Relaxed structures: WAs2

Biaxial strain was applied to WAs2 in the (001) plane. Positive strain is tensile. The atoms and the rest of the lattice relaxed, so that the only stress is the imposed one.

WAs2 (C2/m), +0.8% biaxial strain in the (001) plane, relaxed in r2SCAN (VASP):
{"group": "C2/m", "cell": {"a": 9.151, "b": 3.378, "c": 7.689, "beta": 119.62}, "sites": [["As", "4i", 0.0962, 0.5, 0.8932], ["As", "4i", 0.1455, 0, 0.5324], ["W", "4i", 0.1525, 0, 0.2009]]}

WAs2 (C2/m), +0.8% biaxial strain in the (001) plane, relaxed in PBEsol (VASP):
{"group": "C2/m", "cell": {"a": 9.144, "b": 3.331, "c": 7.646, "beta": 119.38}, "sites": [["As", "4i", 0.0972, 0.5, 0.8912], ["As", "4i", 0.1459, 0, 0.533], ["W", "4i", 0.1517, 0, 0.1997]]}

WAs2 (C2/m), +1.6% biaxial strain in the (001) plane, relaxed in r2SCAN (VASP):
{"group": "C2/m", "cell": {"a": 9.223, "b": 3.405, "c": 7.664, "beta": 119.83}, "sites": [["As", "4i", 0.0961, 0.5, 0.8937], ["As", "4i", 0.1458, 0, 0.533], ["W", "4i", 0.1521, 0, 0.2003]]}

WAs2 (C2/m), +1.6% biaxial strain in the (001) plane, relaxed in PBEsol (VASP):
{"group": "C2/m", "cell": {"a": 9.217, "b": 3.358, "c": 7.624, "beta": 119.62}, "sites": [["As", "4i", 0.097, 0.5, 0.8915], ["As", "4i", 0.1461, 0, 0.5335], ["W", "4i", 0.1513, 0, 0.1992]]}

WAs2 (C2/m), +2.4% biaxial strain in the (001) plane, relaxed in r2SCAN (VASP):
{"group": "C2/m", "cell": {"a": 9.295, "b": 3.431, "c": 7.64, "beta": 120.05}, "sites": [["As", "4i", 0.096, 0.5, 0.8942], ["As", "4i", 0.1461, 0, 0.5337], ["W", "4i", 0.1517, 0, 0.1997]]}

WAs2 (C2/m), +2.4% biaxial strain in the (001) plane, relaxed in PBEsol (VASP):
{"group": "C2/m", "cell": {"a": 9.289, "b": 3.384, "c": 7.601, "beta": 119.85}, "sites": [["As", "4i", 0.0968, 0.5, 0.8918], ["As", "4i", 0.1464, 0, 0.5341], ["W", "4i", 0.151, 0, 0.1986]]}

WAs2 (C2/m), +2.4% biaxial strain in the (001) plane, other dimensions held, relaxed in r2SCAN (VASP):
{"group": "C2/m", "cell": {"a": 9.297, "b": 3.431, "c": 7.759, "beta": 120.0}, "sites": [["As", "4i", 0.0956, 0.5, 0.8948], ["As", "4i", 0.1466, 0, 0.5332], ["W", "4i", 0.1514, 0, 0.2006]]}

WAs2 (C2/m), +2.4% biaxial strain in the (001) plane, other dimensions held, relaxed in PBEsol (VASP):
{"group": "C2/m", "cell": {"a": 9.29, "b": 3.384, "c": 7.714, "beta": 119.74}, "sites": [["As", "4i", 0.0966, 0.5, 0.8929], ["As", "4i", 0.147, 0, 0.5337], ["W", "4i", 0.1507, 0, 0.1995]]}
